Relaxed structures from a DFT study of interstitial K in Ga2O3 (R-3c)

They can include metastable forms and reference structures, such as a clean host or a free molecule. Learned potentials proposed many of the starting structures, and made any amorphous part.

A periodic cell (Ga32KO48, charge +1), relaxed in r2SCAN:
81
Lattice="-4.9855 -8.6352 0 -9.971 0 0 -4.9855 -2.8784 -8.9624" pbc="T T T"
Ga -9.98 -8.658 -8.691
Ga -12.47 -4.295 -8.689
Ga -7.449 -4.317 -8.69
Ga -14.951 -8.636 -8.452
O -9.155 -7.062 -7.987
O -11.505 -5.81 -7.989
O -9.24 -4.397 -7.984
O -11.705 -8.807 -7.867
O -6.453 -5.736 -7.868
O -11.742 -2.722 -7.867
O -13.966 -10.099 -7.775
O -9.003 -10.059 -7.821
O -16.71 -8.757 -7.775
O -14.179 -7.048 -7.775
O -14.172 -4.439 -7.818
O -6.724 -2.769 -7.817
Ga -12.432 -7.237 -7.026
Ga -7.452 -7.153 -7.032
Ga -10.018 -2.883 -7.026
Ga -4.98 -2.879 -7.022
Ga -9.968 -5.756 -6.851
Ga -12.478 -10.104 -6.407
Ga -17.462 -10.044 -6.409
Ga -14.918 -5.759 -6.408
O -10.912 -7.305 -5.809
O -8.15 -5.806 -5.812
O -10.844 -4.17 -5.821
O -10.754 -10.251 -5.598
O -15.714 -10.202 -5.591
O -13.218 -8.517 -5.591
O -8.256 -8.462 -5.562
O -15.925 -7.194 -5.591
O -13.163 -5.892 -5.561
O -5.681 -4.196 -5.598
O -8.484 -2.925 -5.557
O -13.463 -2.828 -5.598
Ga -10.002 -8.707 -4.809
Ga -14.953 -8.635 -4.784
Ga -12.504 -4.253 -4.809
Ga -7.391 -4.314 -4.81
K -9.965 -5.75 -4.484
Ga -7.43 -7.261 -4.157
Ga -12.536 -7.202 -4.154
Ga -4.98 -2.877 -4.179
Ga -9.929 -2.803 -4.148
O -6.47 -8.684 -3.366
O -11.451 -8.592 -3.402
O -14.249 -7.318 -3.366
O -6.772 -5.623 -3.402
O -4.007 -4.319 -3.373
O -11.677 -3.052 -3.402
O -6.715 -2.999 -3.371
O -9.178 -1.261 -3.363
O -4.218 -1.313 -3.371
O -9.096 -7.347 -3.151
O -11.781 -5.71 -3.15
O -9.023 -4.206 -3.144
Ga -5.015 -5.756 -2.557
Ga -2.471 -1.468 -2.554
Ga -7.455 -1.411 -2.554
Ga -9.967 -5.759 -2.111
Ga -14.952 -8.635 -1.941
Ga -9.916 -8.632 -1.935
Ga -12.481 -4.362 -1.932
Ga -7.501 -4.277 -1.933
O -5.753 -4.468 -1.189
O -3.222 -2.757 -1.187
O -5.966 -1.416 -1.186
O -8.192 -8.79 -1.096
O -13.209 -8.745 -1.144
O -5.761 -7.075 -1.144
O -13.48 -5.778 -1.095
O -8.227 -2.706 -1.094
O -10.93 -1.455 -1.142
O -10.692 -7.118 -0.977
O -8.428 -5.707 -0.975
O -10.78 -4.454 -0.974
Ga -4.982 -2.881 -0.511
Ga -12.485 -7.196 -0.273
Ga -7.462 -7.219 -0.271
Ga -9.952 -2.858 -0.272

A periodic cell (Ga76KO114, charge +1), relaxed in r2SCAN:
191
Lattice="7.4783 10.0743 4.4812 12.4638 -1.4392 -4.4812 -4.9855 11.5135 -4.4812" pbc="T T T"
O 5.739 10.194 -7.85
O 8.232 8.509 -7.838
O 8.485 11.476 -7.828
Ga 7.477 10.064 -6.998
Ga 7.478 7.209 -6.443
Ga 5.021 11.491 -6.405
Ga 9.98 11.508 -6.419
O 9.1 4.471 -5.822
O 11.456 5.722 -5.565
O 6.472 5.794 -5.617
O 4.223 7.071 -5.606
O 9.218 7.074 -5.595
O 1.738 8.774 -5.602
O 6.723 8.763 -5.603
O 11.708 8.753 -5.598
O 4.007 10.074 -5.615
O 8.996 10.074 -5.594
O 1.743 11.388 -5.617
O 6.744 11.36 -5.551
O 11.709 11.378 -5.594
O 9.208 13.084 -5.617
O 11.474 14.388 -5.602
O 9.213 15.704 -5.615
O 4.255 13.022 -5.463
O 6.538 14.444 -5.461
Ga 12.548 4.325 -4.814
Ga 7.429 4.381 -4.814
Ga 0.004 8.645 -4.772
Ga 4.986 8.632 -4.782
Ga 9.973 8.655 -4.775
Ga 12.457 12.953 -4.774
Ga 9.975 17.272 -4.784
Ga 2.472 12.939 -4.748
Ga 7.5 12.939 -4.746
K 9.973 2.882 -4.482
Ga 12.513 1.372 -4.152
Ga 4.969 5.768 -4.188
Ga -2.497 10.077 -4.181
Ga 2.487 10.065 -4.192
Ga 7.484 10.064 -4.172
Ga 12.462 10.072 -4.182
Ga 9.981 14.392 -4.192
Ga 12.462 18.688 -4.188
Ga 10.004 5.835 -4.148
Ga 4.987 14.391 -3.973
O 8.483 0.031 -3.397
O 13.179 3.014 -3.397
O 5.96 4.324 -3.369
O 3.251 5.633 -3.368
O 8.25 5.589 -3.398
O 13.228 5.631 -3.368
O 5.752 7.319 -3.365
O 3.478 8.632 -3.371
O 8.462 8.624 -3.356
O 13.444 8.634 -3.358
O 0.754 9.934 -3.362
O 5.74 9.927 -3.365
O 10.729 9.954 -3.357
O -1.731 11.636 -3.357
O 3.227 11.623 -3.35
O 13.222 11.641 -3.35
O 0.967 12.942 -3.352
O 10.962 12.956 -3.363
O -1.749 14.264 -3.357
O 10.727 15.966 -3.371
O 15.689 15.986 -3.413
O 8.475 17.277 -3.366
O 13.438 17.269 -3.368
O 10.727 18.591 -3.366
O 0.75 7.321 -3.344
O 10.747 7.368 -3.345
O -1.516 8.634 -3.348
O 8.251 11.635 -3.35
O 5.981 12.93 -3.311
O 3.224 14.259 -3.312
O 8.263 14.252 -3.349
O 13.228 14.259 -3.347
O 5.754 15.984 -3.311
O 10.838 1.283 -3.147
O 8.155 2.925 -3.148
O 10.918 4.43 -3.143
Ga -2.531 7.218 -2.561
Ga 14.955 11.471 -2.562
Ga 4.976 2.886 -2.517
Ga 14.938 2.883 -2.54
Ga 2.501 7.202 -2.544
Ga 7.485 7.177 -2.539
Ga 12.475 7.205 -2.516
Ga -0.003 11.496 -2.531
Ga 4.971 11.477 -2.546
Ga 9.99 11.521 -2.53
Ga 7.517 15.834 -2.544
Ga 12.454 15.834 -2.544
Ga 2.47 15.86 -2.548
Ga 9.983 20.161 -2.541
Ga 9.972 2.881 -2.11
Ga 2.502 4.311 -1.962
Ga 4.999 8.62 -1.951
Ga 14.946 8.631 -1.962
Ga -0.018 17.264 -1.953
Ga 9.976 17.288 -1.953
Ga 4.978 -0.006 -1.936
Ga 7.441 4.296 -1.922
Ga 12.465 4.363 -1.923
Ga -0.015 8.62 -1.94
Ga 9.97 8.647 -1.936
Ga 2.457 12.946 -1.937
Ga 7.501 12.922 -1.934
Ga 12.482 12.946 -1.944
Ga 5.002 17.306 -1.934
O -0.674 4.269 -1.336
O 16.5 11.403 -1.333
O 4.22 12.799 -1.17
O 6.749 14.524 -1.169
O 3.991 15.853 -1.17
O 4.227 1.563 -1.113
O 1.52 2.87 -1.114
O 6.466 2.87 -1.07
O 4.226 4.187 -1.124
O 1.783 5.89 -1.136
O 6.721 5.882 -1.134
O 11.718 5.919 -1.069
O 16.692 5.878 -1.127
O 4.012 7.197 -1.125
O 8.993 7.188 -1.136
O 13.978 7.198 -1.123
O 1.728 8.497 -1.124
O 6.73 8.499 -1.12
O 11.704 8.51 -1.112
O 16.674 8.463 -1.136
O 4.232 10.185 -1.131
O 9.221 10.209 -1.111
O 14.19 10.202 -1.114
O 1.498 11.505 -1.116
O 6.504 11.484 -1.131
O 11.493 11.519 -1.117
O 9.229 12.814 -1.116
O 14.24 12.816 -1.087
O 1.71 14.53 -1.134
O 11.719 14.517 -1.126
O 9.005 15.842 -1.131
O 1.72 17.147 -1.133
O 6.745 17.16 -1.131
O 4.229 18.857 -1.116
O 6.491 20.151 -1.111
O 9.15 4.197 -0.979
Ga 4.985 14.393 -0.508
Ga 2.509 1.424 -0.295
Ga 4.981 5.755 -0.303
Ga 9.973 5.783 -0.264
Ga 17.416 9.997 -0.331
Ga 2.488 10.063 -0.31
Ga 7.484 10.066 -0.292
Ga 12.445 10.065 -0.294
Ga 9.983 14.394 -0.31
Ga 2.485 18.719 -0.309
Ga 4.973 2.876 0.309
Ga 2.51 7.203 0.295
Ga 7.474 7.202 0.289
Ga 12.469 7.205 0.31
Ga 4.987 11.488 0.265
Ga 9.976 11.515 0.301
Ga 14.875 11.504 0.329
Ga 2.471 15.845 0.264
Ga 7.501 15.845 0.267
O 5.806 13.074 0.981
O 3.433 14.34 0.977
O 5.717 15.762 0.98
O 5.727 4.455 1.114
O 3.463 5.75 1.115
O 8.454 5.785 1.131
O 5.737 7.061 1.109
O 10.726 7.085 1.132
O 3.252 8.76 1.113
O 8.226 8.77 1.118
O 13.227 8.773 1.125
O 5.965 10.081 1.134
O 10.944 10.073 1.125
O 3.24 11.352 1.069
O 8.236 11.386 1.132
O 13.175 11.38 1.135
O 10.73 13.084 1.123
O 8.492 14.4 1.069
Ga 4.987 8.623 1.935
Ga 9.955 8.65 1.95
Ga 7.517 12.973 1.919
Ga 4.983 14.393 2.11
Ga 7.472 10.092 2.538
O 6.494 8.645 3.355
O 9.203 9.95 3.363
O 6.707 11.679 3.395

A periodic cell (Ga32KO48, charge +1), relaxed in r2SCAN:
81
Lattice="-4.9855 -8.6352 0 -9.971 0 0 -4.9855 -2.8784 -8.9624" pbc="T T T"
Ga -9.97 -8.669 -8.609
Ga -14.983 -8.622 -8.607
Ga -12.438 -4.304 -8.604
O -13.976 -10.058 -7.856
O -9.23 -7.079 -7.851
O -8.969 -10.067 -7.771
O -16.694 -8.792 -7.769
O -11.721 -8.794 -7.789
O -14.216 -7.041 -7.789
O -11.449 -5.756 -7.786
O -6.621 -5.676 -7.836
O -14.184 -4.456 -7.848
O -9.078 -4.383 -7.834
O -6.73 -2.899 -7.837
O -11.726 -2.737 -7.768
Ga -7.51 -7.25 -7.014
Ga -12.462 -7.198 -6.986
Ga -4.926 -2.882 -7.01
Ga -9.994 -2.828 -7.013
Ga -7.474 -4.321 -6.649
Ga -17.448 -10.078 -6.359
Ga -12.48 -9.987 -6.409
Ga -14.871 -5.787 -6.408
Ga -10.035 -5.821 -6.405
O -8.254 -5.914 -5.764
O -5.716 -4.204 -5.758
O -8.465 -2.846 -5.77
O -10.762 -10.239 -5.569
O -13.243 -8.472 -5.577
O -8.233 -8.505 -5.551
O -15.943 -7.154 -5.572
O -10.972 -7.238 -5.574
O -13.176 -5.89 -5.575
O -10.681 -4.209 -5.565
O -15.708 -10.214 -5.549
O -13.452 -2.884 -5.549
Ga -14.958 -8.626 -4.754
Ga -9.981 -8.647 -4.753
Ga -12.453 -4.327 -4.752
K -7.498 -4.311 -4.28
Ga -12.464 -7.198 -4.133
Ga -7.464 -7.194 -4.13
Ga -9.988 -2.888 -4.12
Ga -4.995 -2.873 -4.124
O -6.449 -8.66 -3.385
O -9.231 -7.258 -3.367
O -4.051 -4.369 -3.366
O -11.76 -3.035 -3.383
O -9.15 -1.328 -3.366
O -4.236 -1.257 -3.383
O -11.472 -8.621 -3.319
O -14.191 -7.348 -3.318
O -11.731 -5.624 -3.317
O -6.747 -5.922 -2.934
O -9.247 -4.137 -2.915
O -6.449 -2.887 -2.924
Ga -2.496 -1.436 -2.731
Ga -10.019 -5.751 -2.445
Ga -4.968 -5.805 -2.449
Ga -7.449 -1.406 -2.444
Ga -14.927 -8.647 -1.935
Ga -9.981 -8.607 -1.936
Ga -12.488 -4.34 -1.933
Ga -7.476 -4.32 -1.728
O -8.194 -8.707 -1.225
O -3.328 -2.748 -1.222
O -10.918 -1.511 -1.224
O -13.201 -8.766 -1.088
O -10.741 -7.056 -1.09
O -13.451 -5.779 -1.088
O -8.52 -5.726 -0.989
O -5.739 -4.521 -0.987
O -8.173 -2.716 -0.983
O -5.692 -7.193 -0.934
O -10.864 -4.436 -0.925
O -5.887 -1.335 -0.93
Ga -12.464 -7.2 -0.256
Ga -7.491 -7.168 -0.306
Ga -9.938 -2.889 -0.306
Ga -5.01 -2.907 -0.305
Ga -2.494 -1.444 -0.107

A periodic cell (Ga32KO48, charge +1), relaxed in HSE06:
81
Lattice="-4.9855 -8.6352 0 -9.971 0 0 -4.9855 -2.8784 -8.9624" pbc="T T T"
Ga -9.973 -8.655 -8.688
Ga -12.473 -4.302 -8.686
Ga -7.453 -4.314 -8.688
Ga -14.951 -8.634 -8.436
O -9.152 -7.062 -7.989
O -11.507 -5.811 -7.992
O -9.24 -4.395 -7.986
O -11.699 -8.807 -7.867
O -6.456 -5.732 -7.868
O -11.744 -2.727 -7.867
O -13.971 -10.097 -7.766
O -9.001 -10.058 -7.821
O -16.705 -8.752 -7.764
O -14.178 -7.053 -7.766
O -14.174 -4.439 -7.821
O -6.725 -2.769 -7.82
Ga -12.427 -7.242 -7.029
Ga -7.45 -7.145 -7.03
Ga -10.023 -2.884 -7.027
Ga -4.981 -2.878 -7.032
Ga -9.969 -5.756 -6.86
Ga -12.486 -10.108 -6.404
Ga -17.459 -10.037 -6.404
Ga -14.912 -5.764 -6.405
O -10.909 -7.299 -5.814
O -8.157 -5.806 -5.816
O -10.838 -4.176 -5.825
O -10.76 -10.252 -5.604
O -15.713 -10.201 -5.584
O -13.218 -8.519 -5.586
O -8.257 -8.461 -5.552
O -15.923 -7.193 -5.584
O -13.16 -5.892 -5.553
O -5.68 -4.199 -5.605
O -13.462 -2.825 -5.603
O -8.485 -2.928 -5.548
Ga -10.012 -8.71 -4.828
Ga -14.952 -8.635 -4.784
Ga -7.385 -4.32 -4.827
Ga -12.501 -4.244 -4.828
K -9.965 -5.752 -4.481
Ga -4.981 -2.878 -4.178
Ga -7.432 -7.27 -4.138
Ga -12.545 -7.194 -4.137
Ga -9.919 -2.801 -4.13
O -6.471 -8.689 -3.359
O -11.449 -8.587 -3.411
O -14.252 -7.314 -3.358
O -6.774 -5.623 -3.411
O -4.008 -4.321 -3.379
O -11.675 -3.055 -3.412
O -6.715 -2.996 -3.376
O -9.173 -1.26 -3.356
O -4.218 -1.314 -3.377
O -9.099 -7.341 -3.145
O -11.774 -5.711 -3.146
O -9.026 -4.212 -3.141
Ga -5.021 -5.75 -2.559
Ga -2.473 -1.477 -2.559
Ga -7.446 -1.406 -2.556
Ga -9.966 -5.758 -2.103
Ga -14.952 -8.635 -1.93
Ga -9.91 -8.631 -1.934
Ga -12.482 -4.37 -1.934
Ga -7.507 -4.273 -1.933
O -5.755 -4.461 -1.197
O -3.227 -2.763 -1.198
O -5.961 -1.418 -1.195
O -8.189 -8.787 -1.096
O -13.208 -8.746 -1.141
O -5.759 -7.074 -1.141
O -13.476 -5.783 -1.095
O -8.234 -2.707 -1.095
O -10.932 -1.456 -1.142
O -10.692 -7.12 -0.976
O -8.427 -5.705 -0.972
O -10.782 -4.452 -0.972
Ga -4.982 -2.88 -0.527
Ga -12.479 -7.201 -0.275
Ga -7.46 -7.212 -0.275
Ga -9.96 -2.86 -0.275

A periodic cell (Ga32KO48, net moment 1 μB), relaxed in HSE06:
81
Lattice="-4.9855 -8.6352 0 -9.971 0 0 -4.9855 -2.8784 -8.9624" pbc="T T T"
Ga -9.977 -8.656 -8.689
Ga -12.472 -4.298 -8.688
Ga -7.45 -4.316 -8.689
Ga -14.952 -8.635 -8.428
O -9.153 -7.066 -7.991
O -11.511 -5.81 -7.996
O -9.236 -4.393 -7.988
O -11.701 -8.809 -7.866
O -6.454 -5.733 -7.869
O -11.745 -2.723 -7.867
O -13.971 -10.102 -7.77
O -9.005 -10.06 -7.826
O -16.71 -8.751 -7.766
O -14.176 -7.05 -7.767
O -14.172 -4.437 -7.821
O -6.724 -2.77 -7.821
Ga -12.426 -7.241 -7.025
Ga -7.453 -7.144 -7.026
Ga -10.023 -2.887 -7.024
Ga -4.98 -2.878 -7.032
Ga -9.971 -5.756 -6.872
Ga -12.486 -10.109 -6.403
Ga -17.459 -10.036 -6.403
Ga -14.911 -5.764 -6.403
O -10.909 -7.3 -5.815
O -8.154 -5.804 -5.817
O -10.84 -4.177 -5.828
O -10.757 -10.254 -5.606
O -15.713 -10.201 -5.586
O -13.219 -8.52 -5.587
O -8.257 -8.461 -5.556
O -15.922 -7.193 -5.583
O -13.16 -5.893 -5.556
O -5.679 -4.198 -5.606
O -13.463 -2.824 -5.603
O -8.483 -2.926 -5.55
Ga -10.011 -8.711 -4.828
Ga -14.952 -8.635 -4.785
Ga -7.386 -4.319 -4.826
Ga -12.502 -4.244 -4.827
K -9.965 -5.753 -4.481
Ga -4.981 -2.878 -4.177
Ga -7.431 -7.27 -4.137
Ga -12.545 -7.196 -4.137
Ga -9.921 -2.8 -4.131
O -6.47 -8.69 -3.359
O -11.451 -8.59 -3.411
O -14.253 -7.316 -3.357
O -6.773 -5.621 -3.407
O -4.011 -4.322 -3.38
O -11.675 -3.054 -3.408
O -6.714 -2.995 -3.375
O -9.175 -1.258 -3.355
O -4.219 -1.314 -3.376
O -9.097 -7.34 -3.141
O -11.777 -5.712 -3.145
O -9.026 -4.211 -3.141
Ga -5.022 -5.75 -2.561
Ga -2.473 -1.478 -2.56
Ga -7.446 -1.406 -2.558
Ga -9.964 -5.759 -2.091
Ga -14.952 -8.635 -1.93
Ga -9.91 -8.628 -1.938
Ga -12.48 -4.371 -1.937
Ga -7.508 -4.274 -1.937
O -5.757 -4.465 -1.196
O -3.222 -2.764 -1.197
O -5.962 -1.413 -1.191
O -8.188 -8.791 -1.096
O -13.209 -8.744 -1.141
O -5.761 -7.077 -1.141
O -13.479 -5.781 -1.093
O -8.231 -2.705 -1.095
O -10.928 -1.455 -1.137
O -10.696 -7.121 -0.974
O -8.422 -5.706 -0.967
O -10.781 -4.449 -0.97
Ga -4.981 -2.88 -0.534
Ga -12.483 -7.198 -0.274
Ga -7.461 -7.216 -0.273
Ga -9.956 -2.859 -0.274

A periodic cell (Ga32KO48, charge +1), relaxed in DD-RSH-CAM:
81
Lattice="-4.9855 -8.6352 0 -9.971 0 0 -4.9855 -2.8784 -8.9624" pbc="T T T"
Ga -9.972 -8.655 -8.693
Ga -12.473 -4.303 -8.691
Ga -7.454 -4.313 -8.692
Ga -14.951 -8.635 -8.445
O -9.159 -7.061 -7.982
O -11.502 -5.806 -7.984
O -9.237 -4.402 -7.978
O -11.701 -8.805 -7.868
O -6.457 -5.734 -7.869
O -11.741 -2.726 -7.868
O -13.972 -10.096 -7.767
O -8.999 -10.06 -7.823
O -16.705 -8.752 -7.765
O -14.178 -7.054 -7.767
O -14.176 -4.44 -7.822
O -6.724 -2.766 -7.822
Ga -12.427 -7.24 -7.022
Ga -7.453 -7.146 -7.024
Ga -10.022 -2.886 -7.02
Ga -4.981 -2.878 -7.027
Ga -9.969 -5.756 -6.857
Ga -12.485 -10.106 -6.411
Ga -17.458 -10.039 -6.411
Ga -14.914 -5.764 -6.411
O -10.913 -7.298 -5.808
O -8.156 -5.81 -5.809
O -10.836 -4.173 -5.819
O -10.758 -10.253 -5.605
O -15.712 -10.201 -5.584
O -13.22 -8.517 -5.586
O -8.256 -8.465 -5.551
O -15.924 -7.196 -5.584
O -13.165 -5.891 -5.552
O -5.679 -4.198 -5.606
O -13.463 -2.825 -5.605
O -8.482 -2.925 -5.547
Ga -10.012 -8.713 -4.824
Ga -14.952 -8.635 -4.777
Ga -7.382 -4.319 -4.823
Ga -12.504 -4.242 -4.823
K -9.965 -5.752 -4.482
Ga -4.98 -2.877 -4.185
Ga -7.429 -7.272 -4.142
Ga -12.547 -7.196 -4.141
Ga -9.919 -2.797 -4.134
O -6.47 -8.688 -3.358
O -11.452 -8.591 -3.412
O -14.252 -7.316 -3.357
O -6.769 -5.624 -3.412
O -4.008 -4.319 -3.38
O -11.676 -3.05 -3.412
O -6.713 -2.998 -3.376
O -9.174 -1.259 -3.355
O -4.22 -1.314 -3.377
O -9.102 -7.344 -3.151
O -11.775 -5.706 -3.153
O -9.022 -4.213 -3.147
Ga -5.019 -5.75 -2.553
Ga -2.475 -1.475 -2.552
Ga -7.447 -1.409 -2.55
Ga -9.966 -5.758 -2.106
Ga -14.952 -8.635 -1.935
Ga -9.912 -8.629 -1.941
Ga -12.48 -4.369 -1.94
Ga -7.507 -4.275 -1.939
O -5.755 -4.46 -1.197
O -3.228 -2.763 -1.197
O -5.96 -1.419 -1.194
O -8.192 -8.788 -1.095
O -13.209 -8.748 -1.14
O -5.757 -7.074 -1.14
O -13.476 -5.78 -1.093
O -8.232 -2.709 -1.093
O -10.934 -1.455 -1.14
O -10.695 -7.113 -0.984
O -8.432 -5.711 -0.98
O -10.775 -4.454 -0.98
Ga -4.982 -2.881 -0.518
Ga -12.479 -7.202 -0.27
Ga -7.459 -7.212 -0.27
Ga -9.961 -2.859 -0.27

A periodic cell (Ga32KO48, net moment 1 μB), relaxed in DD-RSH-CAM:
81
Lattice="-4.9855 -8.6352 0 -9.971 0 0 -4.9855 -2.8784 -8.9624" pbc="T T T"
Ga -9.975 -8.656 -8.695
Ga -12.473 -4.299 -8.695
Ga -7.451 -4.314 -8.695
Ga -14.952 -8.634 -8.435
O -9.159 -7.066 -7.985
O -11.508 -5.805 -7.99
O -9.233 -4.399 -7.983
O -11.702 -8.807 -7.866
O -6.455 -5.735 -7.869
O -11.744 -2.724 -7.867
O -13.973 -10.101 -7.769
O -9.004 -10.061 -7.828
O -16.709 -8.749 -7.765
O -14.175 -7.053 -7.766
O -14.173 -4.438 -7.824
O -6.723 -2.769 -7.823
Ga -12.425 -7.24 -7.018
Ga -7.454 -7.144 -7.019
Ga -10.023 -2.888 -7.017
Ga -4.98 -2.878 -7.027
Ga -9.971 -5.756 -6.872
Ga -12.487 -10.108 -6.409
Ga -17.458 -10.036 -6.409
Ga -14.912 -5.765 -6.409
O -10.912 -7.3 -5.81
O -8.153 -5.807 -5.811
O -10.838 -4.175 -5.823
O -10.757 -10.254 -5.608
O -15.712 -10.2 -5.584
O -13.22 -8.52 -5.586
O -8.257 -8.464 -5.555
O -15.921 -7.194 -5.582
O -13.163 -5.891 -5.556
O -5.679 -4.197 -5.608
O -13.463 -2.824 -5.606
O -8.48 -2.924 -5.549
Ga -10.011 -8.715 -4.826
Ga -14.952 -8.635 -4.778
Ga -7.382 -4.317 -4.824
Ga -12.506 -4.242 -4.825
K -9.965 -5.753 -4.481
Ga -4.98 -2.878 -4.184
Ga -7.428 -7.272 -4.14
Ga -12.548 -7.197 -4.139
Ga -9.92 -2.796 -4.133
O -6.47 -8.689 -3.357
O -11.453 -8.592 -3.411
O -14.253 -7.316 -3.355
O -6.77 -5.623 -3.408
O -4.011 -4.32 -3.381
O -11.675 -3.05 -3.409
O -6.713 -2.995 -3.376
O -9.175 -1.258 -3.352
O -4.22 -1.315 -3.377
O -11.778 -5.709 -3.15
O -9.099 -7.342 -3.147
O -9.023 -4.212 -3.146
Ga -5.021 -5.749 -2.554
Ga -2.474 -1.478 -2.554
Ga -7.446 -1.407 -2.552
Ga -9.964 -5.759 -2.091
Ga -14.952 -8.635 -1.935
Ga -9.91 -8.627 -1.945
Ga -12.479 -4.371 -1.944
Ga -7.508 -4.275 -1.944
O -5.758 -4.462 -1.197
O -3.224 -2.765 -1.198
O -5.959 -1.414 -1.193
O -8.19 -8.79 -1.096
O -13.21 -8.745 -1.138
O -5.76 -7.076 -1.138
O -13.477 -5.779 -1.093
O -8.231 -2.707 -1.095
O -10.929 -1.453 -1.135
O -10.699 -7.116 -0.98
O -8.425 -5.711 -0.973
O -10.775 -4.449 -0.976
Ga -4.981 -2.881 -0.528
Ga -12.482 -7.2 -0.268
Ga -7.46 -7.215 -0.267
Ga -9.958 -2.859 -0.267
